Relaxed structures from a DFT study of interstitial As in LiTaO3 (R3c)

They can include metastable forms and reference structures, such as a clean host or a free molecule. Learned potentials proposed many of the starting structures, and made any amorphous part.

A periodic cell (AsLi38O114Ta38, charge +3), relaxed in r2SCAN:
191
Lattice="7.706 10.3812 4.6005 12.8434 -1.483 -4.6005 -5.1374 11.8642 -4.6005" pbc="T T T"
O 8.364 8.971 -7.538
O 6.153 10.544 -7.529
O 8.586 11.76 -7.508
Li 5.138 8.909 -6.876
Li 10.286 8.884 -6.862
Li 7.675 13.285 -6.422
Ta 10.22 5.945 -6.237
Ta 2.579 10.387 -6.175
Ta 7.722 10.388 -6.183
Ta 10.275 14.794 -6.093
O 11.925 5.733 -5.255
O 9.625 16.357 -5.275
O 11.836 17.932 -5.257
O 12.266 2.968 -5.21
O 9.289 4.604 -5.233
O 6.797 5.712 -5.232
O 4.506 7.463 -5.222
O 9.643 7.468 -5.239
O 1.578 9.062 -5.224
O 6.724 9.061 -5.226
O 11.853 9.067 -5.228
O -0.905 10.178 -5.227
O 4.236 10.167 -5.242
O 9.367 10.179 -5.24
O 1.932 11.909 -5.223
O 7.084 11.904 -5.178
O 12.189 11.939 -5.249
O 4.154 13.49 -5.225
O 9.275 13.493 -5.205
O 6.812 14.599 -5.218
O 11.931 14.648 -5.25
Li 10.27 2.957 -4.623
Li 2.577 7.423 -4.62
Li 7.722 7.398 -4.612
Li 12.864 7.458 -4.593
Li 5.138 11.84 -4.566
Li 0.026 11.863 -4.572
Li 7.702 16.315 -4.554
Li 12.859 16.321 -4.551
Li 10.286 11.847 -4.533
Ta 10.273 -0.01 -3.883
Li 12.823 1.456 -3.891
Ta 7.731 4.434 -3.894
Ta 12.737 4.55 -3.944
Ta 0.013 8.913 -3.882
Ta 5.184 8.91 -3.904
Ta 10.324 8.908 -3.904
Ta -2.594 13.248 -3.928
Ta 2.576 13.343 -3.879
Ta 12.859 13.328 -3.868
Ta 10.288 17.811 -3.879
Ta 15.407 17.83 -3.901
Ta 7.681 13.347 -3.786
O 13.904 3.088 -3.076
O -1.96 14.923 -3.017
O 8.641 -0.189 -2.911
O 5.797 1.517 -2.922
O 11.041 1.52 -2.929
O 3.573 3.143 -2.9
O 8.749 3.108 -2.933
O 6.081 4.226 -2.938
O 11.196 4.248 -2.915
O 3.215 5.987 -2.906
O 8.367 5.978 -2.939
O 13.484 5.971 -2.92
O 1.024 7.592 -2.917
O 6.151 7.573 -2.929
O 11.284 7.571 -2.933
O -1.64 8.686 -2.935
O 3.507 8.73 -2.936
O 8.639 8.711 -2.943
O 13.759 8.688 -2.924
O 0.643 10.448 -2.925
O 5.783 10.444 -2.937
O 10.93 10.435 -2.933
O 16.06 10.433 -2.915
O -1.586 12.017 -2.907
O 3.572 12.019 -2.924
O 8.709 12.024 -2.895
O 13.843 12.017 -2.922
O 0.911 13.143 -2.939
O 11.198 13.138 -2.932
O 16.322 13.144 -2.932
O 6.04 13.17 -2.888
O 3.205 14.884 -2.935
O 8.376 14.876 -2.903
O 13.482 14.88 -2.936
O 0.995 16.484 -2.916
O 6.155 16.47 -2.924
O 11.288 16.476 -2.936
O 16.409 16.476 -2.933
O 3.492 17.588 -2.936
O 8.64 17.576 -2.939
O 13.776 17.598 -2.922
O 10.931 19.329 -2.938
Li 5.157 5.918 -2.35
Li 7.729 1.47 -2.27
Li 15.4 5.938 -2.295
Li 0.008 5.97 -2.338
Li 2.562 10.422 -2.275
Li 7.704 10.409 -2.282
Li 12.851 10.377 -2.265
Li -0.001 14.831 -2.302
Li 5.123 14.847 -2.272
Li 10.295 14.833 -2.263
Li 15.385 14.819 -2.279
Li 7.736 19.265 -2.274
Li 10.279 5.935 -2.241
Ta 7.782 7.46 -1.655
Ta 5.189 2.915 -1.633
Ta 10.283 2.938 -1.577
Ta 12.848 7.406 -1.575
Ta 17.963 7.421 -1.583
Ta 2.629 7.516 -1.639
Ta 0.02 11.889 -1.583
Ta 5.115 11.856 -1.563
Ta 10.295 11.862 -1.565
Ta 15.423 11.856 -1.571
Ta 2.551 16.321 -1.585
Ta 7.717 16.323 -1.566
Ta 12.859 16.326 -1.59
Ta 5.166 20.724 -1.606
O 4.62 4.526 -0.655
O 1.917 -0.009 -0.595
O 4.105 1.685 -0.614
O 1.49 2.584 -0.638
O 6.813 2.739 -0.64
O 9.662 4.472 -0.623
O 6.783 6.091 -0.628
O 11.845 6.085 -0.629
O 1.591 6.188 -0.584
O 4.238 7.215 -0.631
O 9.379 7.203 -0.644
O 14.498 7.203 -0.632
O 7.062 8.933 -0.64
O 12.197 8.942 -0.617
O 17.341 8.95 -0.615
O 1.931 8.986 -0.638
O 4.127 10.538 -0.613
O 9.281 10.529 -0.636
O 14.409 10.537 -0.625
O 19.524 10.599 -0.625
O 6.779 11.64 -0.643
O 1.648 11.678 -0.613
O 11.938 11.658 -0.614
O 17.055 11.665 -0.606
O 4.475 13.402 -0.636
O 9.65 13.398 -0.618
O 14.778 13.396 -0.627
O 1.563 14.996 -0.625
O 6.704 14.995 -0.626
O 11.85 14.997 -0.619
O 4.219 16.119 -0.636
O 9.366 16.115 -0.618
O 1.93 17.854 -0.626
O 7.076 17.855 -0.626
O 4.134 19.43 -0.637
O 1.643 20.559 -0.625
Li 7.711 13.331 -0.142
Li 7.776 4.396 0.014
Li 5.124 8.934 0.026
Li 10.277 8.895 0.02
Li 15.4 8.896 0.036
Li 20.501 8.897 -0.027
Li 12.866 13.349 -0.016
Li 2.573 13.354 0.036
Li 5.155 17.814 -0.004
As 2.601 4.563 0.15
Ta 5.327 5.986 0.626
Ta 10.283 5.914 0.72
Ta 7.699 10.335 0.683
Ta 2.561 10.391 0.734
Ta 12.844 10.35 0.709
Ta 10.315 14.846 0.704
Ta 5.096 14.864 0.682
O 3.425 5.638 1.466
O 8.359 11.91 1.603
O 6.086 13.472 1.624
O 5.802 7.47 1.686
O 10.938 7.452 1.673
O 3.577 9.056 1.673
O 8.723 9.054 1.666
O 13.866 9.052 1.669
O 6.064 10.166 1.676
O 11.204 10.178 1.689
O 8.63 14.652 1.664
O 5.787 16.351 1.675
Li 5.11 11.844 2.327
Li 10.269 11.865 2.292
Li 7.74 7.423 2.357
Ta 7.658 13.338 2.799

A periodic cell (AsLi38O114Ta38, charge +5), relaxed in r2SCAN:
191
Lattice="7.706 10.3812 4.6005 12.8434 -1.483 -4.6005 -5.1374 11.8642 -4.6005" pbc="T T T"
Li 7.717 10.381 -9.139
O 8.356 8.95 -7.523
O 6.163 10.55 -7.526
O 8.653 11.684 -7.506
Li 5.167 8.904 -6.932
Li 10.249 8.88 -6.89
Li 7.667 13.348 -6.855
Ta 10.302 5.904 -6.177
Ta 2.568 10.422 -6.163
Ta 7.761 10.422 -6.201
Ta 10.217 14.8 -6.143
O 11.91 14.638 -5.256
O 12.247 3.023 -5.238
O 9.307 4.587 -5.199
O 6.819 5.719 -5.207
O 11.972 5.711 -5.215
O 9.654 7.436 -5.205
O 4.521 7.462 -5.218
O 11.841 9.048 -5.234
O 1.556 9.08 -5.217
O 6.739 9.061 -5.225
O -0.94 10.2 -5.226
O 4.226 10.196 -5.218
O 9.378 10.152 -5.219
O 1.918 11.939 -5.206
O 7.079 11.906 -5.211
O 12.199 11.906 -5.226
O 4.134 13.505 -5.206
O 9.29 13.503 -5.201
O 6.802 14.59 -5.234
O 9.643 16.354 -5.167
O 11.842 17.966 -5.165
Li 10.233 2.89 -4.649
Li 7.753 7.389 -4.632
Li 12.795 7.422 -4.626
Li 0.002 11.915 -4.632
Li 5.13 11.872 -4.569
Li 7.692 16.294 -4.573
Li 12.866 16.308 -4.567
Li 10.27 11.852 -4.537
Ta 5.246 8.93 -3.972
Ta -0.081 8.974 -3.972
Ta 10.275 -0.015 -3.881
Ta 12.751 4.336 -3.936
Ta 7.745 4.442 -3.873
Ta 10.325 8.859 -3.909
Ta -2.561 13.403 -3.909
Ta 2.559 13.379 -3.873
Ta 12.837 13.352 -3.883
Ta 7.673 13.34 -3.846
Ta 10.277 17.793 -3.775
Ta 15.438 17.769 -3.844
O 10.913 1.543 -2.95
O 3.323 5.938 -2.969
O 13.848 5.917 -3.014
O 0.917 7.503 -2.969
O 11.363 7.524 -2.965
O 3.474 8.804 -2.968
O 13.867 12.022 -2.954
O -1.92 14.97 -2.965
O 3.483 17.573 -2.952
O 8.628 -0.22 -2.929
O 5.791 1.541 -2.892
O 3.586 3.126 -2.919
O 8.736 3.123 -2.911
O 13.85 3.132 -2.925
O 6.089 4.227 -2.913
O 11.238 4.293 -2.87
O 8.352 5.983 -2.907
O 6.118 7.593 -2.907
O -1.65 8.679 -2.919
O 8.645 8.692 -2.934
O 13.774 8.687 -2.924
O 0.642 10.397 -2.906
O 5.777 10.437 -2.918
O 10.934 10.39 -2.905
O 16.084 10.375 -2.879
O -1.573 12.036 -2.931
O 8.717 12.018 -2.925
O 3.571 12.051 -2.912
O 0.92 13.135 -2.905
O 6.048 13.139 -2.891
O 11.198 13.116 -2.923
O 16.32 13.114 -2.918
O 3.206 14.901 -2.918
O 8.338 14.876 -2.918
O 13.481 14.882 -2.927
O 0.952 16.476 -2.88
O 6.154 16.477 -2.928
O 16.421 16.459 -2.887
O 13.774 17.574 -2.917
O 11.258 16.473 -2.836
O 8.643 17.606 -2.836
O 10.93 19.303 -2.836
Li -0.089 5.861 -2.422
Li 5.249 5.881 -2.426
Li 2.557 10.498 -2.422
Li 7.72 1.491 -2.276
Li 7.706 10.415 -2.293
Li 12.865 10.415 -2.256
Li 5.127 14.833 -2.281
Li 10.269 14.8 -2.329
Li 15.417 14.813 -2.274
Li 7.688 19.298 -2.334
Li 10.3 5.936 -2.228
Li -0.013 14.844 -2.232
Ta 2.571 7.415 -2.12
Li 15.415 5.931 -1.674
Ta 0.023 2.887 -1.644
Ta 10.272 2.935 -1.562
Ta 5.15 2.999 -1.576
Ta 7.766 7.471 -1.644
Ta 10.288 11.797 -1.603
Ta -0.075 11.885 -1.644
Ta 5.106 11.854 -1.577
Ta 15.394 11.88 -1.558
Ta 2.599 16.321 -1.558
Ta 7.671 16.289 -1.562
Ta 12.886 16.293 -1.562
Ta 5.077 20.782 -1.603
Ta 18.038 7.373 -1.542
Ta 12.855 7.481 -1.541
O 11.865 6.098 -0.654
O 17.333 8.923 -0.655
Li 10.278 17.795 -0.73
O 1.934 0.074 -0.618
O 4.144 1.673 -0.608
O 1.656 2.761 -0.631
O 6.787 2.79 -0.6
O 4.483 4.541 -0.613
O 9.663 4.496 -0.631
O 6.669 6.132 -0.641
O 9.353 7.21 -0.627
O 14.486 7.201 -0.565
O 7.058 8.949 -0.634
O 12.194 8.933 -0.601
O 4.104 10.506 -0.613
O 9.246 10.532 -0.617
O 14.38 10.543 -0.631
O 19.55 10.543 -0.628
O 1.633 11.604 -0.64
O 6.755 11.65 -0.605
O 11.917 11.643 -0.613
O 17.05 11.632 -0.633
O 4.467 13.377 -0.601
O 9.62 13.362 -0.624
O 14.772 13.398 -0.609
O 1.553 15.013 -0.631
O 6.685 14.965 -0.607
O 11.859 14.974 -0.615
O 4.223 16.105 -0.605
O 9.343 16.082 -0.617
O 7.042 17.837 -0.616
O 1.946 17.867 -0.631
O 4.131 19.449 -0.609
O 1.643 20.567 -0.6
O 1.761 6.202 -0.513
O 4.029 7.316 -0.512
O 1.93 8.722 -0.513
Li 2.59 4.398 -0.028
Li 7.808 4.429 0.011
Li 5.173 8.936 -0.028
Li 15.409 8.916 0.031
Li 7.67 13.319 -0.035
Li 12.859 13.35 0.034
Li 2.536 13.434 0.011
Li 5.135 17.785 0.031
Li 10.272 8.904 0.061
As 2.574 7.412 0.613
Ta 10.252 14.721 0.63
Ta 5.289 5.902 0.661
Ta 10.287 5.932 0.716
Ta 7.655 10.357 0.691
Ta 2.522 10.519 0.662
Ta 5.118 14.801 0.725
Ta 12.857 10.413 0.755
O 3.37 6.062 1.586
O 3.345 8.779 1.586
O 5.979 10.126 1.637
O 5.779 7.455 1.678
O 10.9 7.474 1.676
O 8.674 9.064 1.696
O 13.857 9.07 1.683
O 11.192 10.171 1.678
O 8.347 11.896 1.668
O 6.147 13.509 1.698
O 8.658 14.636 1.697
O 5.759 16.343 1.69
Li 7.73 7.377 2.346
Li 10.312 11.846 2.311
Li 5.134 11.844 2.376

A periodic cell (AsLi38O114Ta38, charge -2, atomic moments summing to 0.8 μB), relaxed in r2SCAN:
191
Lattice="7.706 10.3812 4.6005 12.8434 -1.483 -4.6005 -5.1374 11.8642 -4.6005" pbc="T T T"
Li 7.705 10.397 -9.138
O 8.353 8.944 -7.498
O 6.135 10.519 -7.522
O 8.608 11.658 -7.517
Li 10.272 8.916 -6.855
Li 7.7 13.328 -6.876
Li 5.135 8.9 -6.827
Ta 10.198 5.91 -6.204
Ta 2.566 10.386 -6.167
Ta 7.69 10.38 -6.157
Ta 10.271 14.78 -6.217
O 12.126 2.93 -5.255
O 11.826 5.611 -5.271
O 6.785 14.648 -5.261
O 9.2 4.599 -5.243
O 6.759 5.746 -5.207
O 4.48 7.481 -5.219
O 9.628 7.457 -5.215
O 1.581 9.056 -5.182
O 6.696 9.059 -5.212
O 11.84 9.072 -5.242
O -0.93 10.211 -5.199
O 4.209 10.189 -5.199
O 9.347 10.176 -5.217
O 1.909 11.911 -5.217
O 7.048 11.915 -5.211
O 12.173 11.924 -5.216
O 4.111 13.51 -5.232
O 9.26 13.493 -5.229
O 11.927 14.606 -5.235
O 9.745 16.349 -5.229
O 11.906 18.003 -5.18
Li 7.72 16.451 -5.012
Li 10.249 2.981 -4.601
Li 5.134 11.878 -4.552
Li 10.26 11.864 -4.553
Li 2.589 7.42 -4.479
Li 7.693 7.424 -4.543
Li -0.004 11.882 -4.547
Li 12.829 16.315 -4.548
Ta 10.267 -0.014 -3.875
Ta 7.669 4.44 -3.864
Ta 12.795 4.368 -3.92
Ta -0.02 8.915 -3.911
Ta 10.297 8.896 -3.888
Ta -2.588 13.327 -3.88
Ta 2.59 13.365 -3.891
Ta 7.693 13.385 -3.887
Ta 12.851 13.37 -3.892
Ta 10.259 17.823 -3.855
Ta 15.39 17.822 -3.877
Ta 5.108 8.893 -3.846
As 14.353 6.246 -3.622
O 10.99 4.09 -3.09
O 13.875 3.042 -2.981
O 8.621 -0.216 -2.909
O 5.747 1.541 -2.933
O 10.92 1.466 -2.876
O 3.539 3.131 -2.916
O 8.603 3.09 -2.887
O 6.01 4.269 -2.929
O 3.17 5.992 -2.907
O 8.354 5.971 -2.92
O 6.137 7.571 -2.921
O 11.267 7.597 -2.881
O -1.635 8.71 -2.873
O 3.495 8.652 -2.908
O 8.634 8.688 -2.932
O 0.614 10.446 -2.911
O 5.78 10.441 -2.915
O 10.905 10.447 -2.945
O 16.074 10.512 -2.944
O -1.581 12.023 -2.916
O 3.572 12.031 -2.929
O 8.695 12.045 -2.937
O 13.843 12.064 -2.899
O 0.912 13.15 -2.933
O 6.05 13.18 -2.945
O 11.196 13.151 -2.928
O 16.334 13.178 -2.912
O -1.897 14.836 -2.919
O 3.216 14.887 -2.929
O 8.369 14.879 -2.901
O 13.477 14.904 -2.925
O 1.029 16.459 -2.945
O 6.11 16.465 -2.871
O 11.275 16.48 -2.914
O 16.38 16.458 -2.942
O 3.458 17.611 -2.907
O 8.632 17.609 -2.903
O 13.755 17.611 -2.908
O 10.933 19.329 -2.89
O 0.944 7.654 -2.807
O 13.787 8.976 -2.769
Li 7.668 19.278 -2.359
Li 7.657 1.456 -2.275
Li -0.012 5.892 -2.274
Li 10.313 5.865 -2.34
Li 5.092 5.955 -2.282
Li 2.583 10.357 -2.329
Li 7.705 10.392 -2.291
Li 10.282 14.836 -2.265
Li 0.019 14.858 -2.271
O 12.844 5.404 -2.173
Li 12.783 10.48 -2.206
Li 5.117 14.834 -2.247
Li 15.374 14.821 -2.246
Li 15.857 5.71 -1.96
Ta 12.922 7.377 -1.727
Ta -0.009 2.931 -1.594
Ta 5.129 2.935 -1.604
Ta 10.269 2.974 -1.631
Ta 7.721 7.425 -1.585
Ta 18.023 7.467 -1.586
Ta 0.019 11.913 -1.582
Ta 5.145 11.873 -1.574
Ta 10.266 11.89 -1.595
Ta 15.412 11.875 -1.567
Ta 7.699 16.308 -1.597
Ta 12.825 16.325 -1.567
Ta 2.575 16.358 -1.593
Ta 5.116 20.762 -1.565
Ta 2.49 7.361 -1.465
O 1.482 5.799 -0.868
Li -0.076 8.854 -0.861
O 1.985 9.226 -0.832
O 4.49 13.436 -0.653
O 1.886 0.054 -0.604
O 4.112 1.634 -0.627
O 1.634 2.737 -0.634
O 6.767 2.759 -0.621
O 4.495 4.487 -0.631
O 9.686 4.526 -0.635
O 6.728 6.077 -0.63
O 4.225 7.187 -0.642
O 9.312 7.232 -0.576
O 14.51 7.202 -0.595
O 7.043 8.954 -0.631
O 12.245 8.981 -0.623
O 17.323 8.96 -0.61
O 9.29 10.529 -0.648
O 19.54 10.508 -0.628
O 4.172 10.626 -0.575
O 14.45 10.589 -0.559
O 6.813 11.682 -0.64
O 11.914 11.667 -0.637
O 17.063 11.673 -0.604
O 1.638 11.77 -0.586
O 9.626 13.41 -0.644
O 14.739 13.417 -0.629
O 1.562 15.008 -0.624
O 6.713 14.997 -0.614
O 11.824 14.997 -0.619
O 4.21 16.114 -0.628
O 9.341 16.132 -0.606
O 1.899 17.866 -0.62
O 7.064 17.852 -0.609
O 4.135 19.445 -0.575
O 1.693 20.589 -0.622
O 11.815 6.389 -0.359
Li 2.551 4.398 -0.024
Li 7.734 4.458 0.044
Li 5.096 8.93 0.04
Li 10.332 8.87 0.013
Li 15.396 8.9 0.014
Li 12.824 13.332 0.038
Li 2.588 13.397 0.046
Li 7.717 13.362 0.039
Li 5.125 17.778 0.014
Ta 5.166 5.913 0.676
Ta 10.314 5.941 0.727
Ta 12.814 10.324 0.688
Ta 2.503 10.445 0.745
Ta 7.735 10.381 0.693
Ta 5.129 14.822 0.715
Ta 10.251 14.849 0.733
O 8.579 14.576 1.61
O 5.761 16.376 1.639
O 3.571 5.633 1.695
O 5.749 7.471 1.677
O 8.707 9.059 1.682
O 13.838 9.051 1.701
O 3.705 9.248 1.678
O 6.132 10.215 1.709
O 11.182 10.176 1.692
O 8.382 11.905 1.652
O 6.119 13.478 1.657
O 10.859 7.465 1.798
Li 7.697 7.414 2.311
Li 5.117 11.871 2.308
Li 10.273 11.868 2.338

A periodic cell (AsLi38O114Ta38, atomic moments summing to 0.7 μB), relaxed in r2SCAN:
191
Lattice="7.706 10.3812 4.6005 12.8434 -1.483 -4.6005 -5.1374 11.8642 -4.6005" pbc="T T T"
Li 7.699 10.363 -9.181
O 8.599 11.635 -7.55
O 8.345 8.936 -7.524
O 6.12 10.51 -7.54
Li 5.118 8.88 -6.865
Li 10.256 8.888 -6.868
Li 7.675 13.291 -6.874
Ta 10.281 5.919 -6.183
Ta 7.673 10.36 -6.181
Ta 10.24 14.794 -6.178
Ta 2.568 10.368 -6.099
O 11.935 5.687 -5.271
O 9.339 10.19 -5.25
O 12.153 2.934 -5.234
O 9.266 4.604 -5.235
O 6.784 5.728 -5.233
O 4.491 7.466 -5.212
O 9.659 7.461 -5.214
O 1.569 9.036 -5.186
O 6.694 9.045 -5.217
O 11.85 9.084 -5.218
O -0.914 10.172 -5.224
O 4.21 10.178 -5.162
O 1.912 11.912 -5.198
O 7.052 11.908 -5.234
O 12.192 11.929 -5.241
O 4.126 13.533 -5.237
O 9.286 13.457 -5.209
O 6.802 14.611 -5.226
O 11.905 14.624 -5.241
O 9.603 16.31 -5.177
O 11.855 17.97 -5.191
Li 10.28 2.972 -4.553
Li 7.708 7.413 -4.587
Li 12.75 7.431 -4.573
Li -0.003 11.869 -4.579
Li 5.132 11.88 -4.597
Li 10.281 11.851 -4.562
Li 7.695 16.309 -4.55
Li 12.835 16.313 -4.569
Li 2.572 7.398 -4.49
Ta 12.934 4.372 -3.987
Ta 10.262 -0.016 -3.888
Ta 7.708 4.455 -3.88
Ta -0.013 8.896 -3.863
Ta 10.264 8.937 -3.897
Ta -2.603 13.333 -3.893
Ta 7.722 13.341 -3.89
Ta 2.596 13.368 -3.893
Ta 12.83 13.365 -3.887
Ta 10.273 17.802 -3.914
Ta 15.405 17.794 -3.884
Ta 5.12 8.866 -3.834
As 15.03 5.659 -3.129
O 13.1 6.107 -2.961
O 10.923 10.485 -2.972
O 8.631 -0.237 -2.887
O 5.823 1.543 -2.947
O 10.9 1.483 -2.91
O 13.816 2.996 -2.933
O 3.581 3.115 -2.938
O 8.713 3.134 -2.931
O 6.061 4.249 -2.938
O 11.23 4.176 -2.944
O 3.194 5.969 -2.926
O 8.378 5.989 -2.939
O 6.147 7.545 -2.912
O 1 7.596 -2.903
O 3.499 8.629 -2.87
O -1.664 8.695 -2.922
O 8.6 8.717 -2.938
O 13.864 8.696 -2.88
O 0.645 10.437 -2.926
O 5.795 10.417 -2.922
O 16.004 10.448 -2.933
O -1.574 11.998 -2.943
O 3.584 12.027 -2.95
O 8.699 12.02 -2.915
O 13.823 12.048 -2.911
O 6.053 13.147 -2.941
O 16.335 13.135 -2.929
O 0.917 13.159 -2.946
O 11.187 13.164 -2.935
O -1.935 14.815 -2.905
O 3.235 14.889 -2.921
O 8.345 14.867 -2.92
O 13.479 14.897 -2.939
O 1.042 16.447 -2.943
O 6.138 16.472 -2.923
O 11.273 16.502 -2.923
O 16.411 16.472 -2.931
O 3.496 17.605 -2.919
O 8.623 17.584 -2.931
O 13.761 17.597 -2.924
O 10.892 19.317 -2.873
O 11.222 7.706 -2.839
Li 0.018 5.889 -2.385
Li 2.587 10.343 -2.422
Li 7.748 1.488 -2.26
Li 5.108 5.925 -2.312
Li 10.353 5.915 -2.331
Li 7.705 10.391 -2.265
Li 12.835 10.409 -2.294
Li -0.004 14.838 -2.279
Li 5.149 14.845 -2.273
Li 10.273 14.841 -2.267
Li 15.408 14.842 -2.273
Li 7.712 19.282 -2.272
Ta -0.018 2.921 -1.603
Ta 5.153 2.939 -1.6
Ta 10.32 3.001 -1.619
Ta 7.75 7.434 -1.607
Ta 17.969 7.4 -1.593
Li 15.438 8.898 -1.573
Ta -0.035 11.902 -1.633
Ta 5.175 11.892 -1.625
Ta 10.289 11.866 -1.587
Ta 15.412 11.886 -1.589
Ta 2.581 16.317 -1.576
Ta 7.715 16.326 -1.588
Ta 12.837 16.322 -1.58
Ta 5.145 20.744 -1.579
Ta 2.499 7.32 -1.484
Ta 12.835 7.478 -1.527
O 1.448 5.79 -0.975
O 4.523 4.488 -0.668
O 1.852 9 -0.683
O 4.135 10.538 -0.712
O 1.651 11.761 -0.664
O 9.642 13.397 -0.653
O 1.916 0.026 -0.633
O 4.131 1.643 -0.636
O 1.642 2.723 -0.647
O 6.796 2.764 -0.634
O 9.667 4.519 -0.634
O 6.759 6.071 -0.627
O 11.882 6.13 -0.57
O 4.224 7.162 -0.643
O 9.369 7.221 -0.62
O 7.063 8.93 -0.623
O 17.225 8.928 -0.624
O 12.15 9.011 -0.621
O 9.297 10.534 -0.641
O 14.468 10.467 -0.635
O 19.52 10.493 -0.647
O 6.794 11.649 -0.634
O 11.952 11.676 -0.635
O 17.047 11.657 -0.615
O 4.491 13.389 -0.635
O 14.758 13.401 -0.627
O 1.566 15.006 -0.621
O 6.699 14.989 -0.633
O 11.835 14.995 -0.633
O 4.22 16.104 -0.622
O 9.349 16.108 -0.619
O 7.061 17.84 -0.611
O 1.916 17.851 -0.637
O 4.136 19.432 -0.624
O 1.646 20.561 -0.638
O 14.492 7.376 -0.526
Li 2.619 4.349 -0.035
Li 7.766 4.424 0.017
Li 5.125 8.905 0.014
Li 10.269 8.907 0.044
Li 7.733 13.347 0.019
Li 2.572 13.41 0.037
Li 12.844 13.369 0.02
Li 5.134 17.791 0.041
Li 15.386 8.906 0.488
Ta 2.559 10.454 0.507
Ta 5.237 5.892 0.65
Ta 10.281 5.937 0.723
Ta 7.727 10.365 0.715
Ta 12.842 10.395 0.724
Ta 5.151 14.817 0.706
Ta 10.27 14.818 0.718
O 3.561 5.539 1.6
O 8.745 9.035 1.649
O 3.699 9.342 1.631
O 8.594 14.542 1.596
O 5.726 7.455 1.666
O 10.943 7.467 1.68
O 13.843 9.088 1.719
O 6.135 10.182 1.72
O 11.219 10.194 1.693
O 8.38 11.887 1.664
O 6.126 13.469 1.659
O 5.779 16.35 1.66
Li 7.703 7.425 2.334
Li 5.122 11.838 2.286
Li 10.279 11.866 2.336
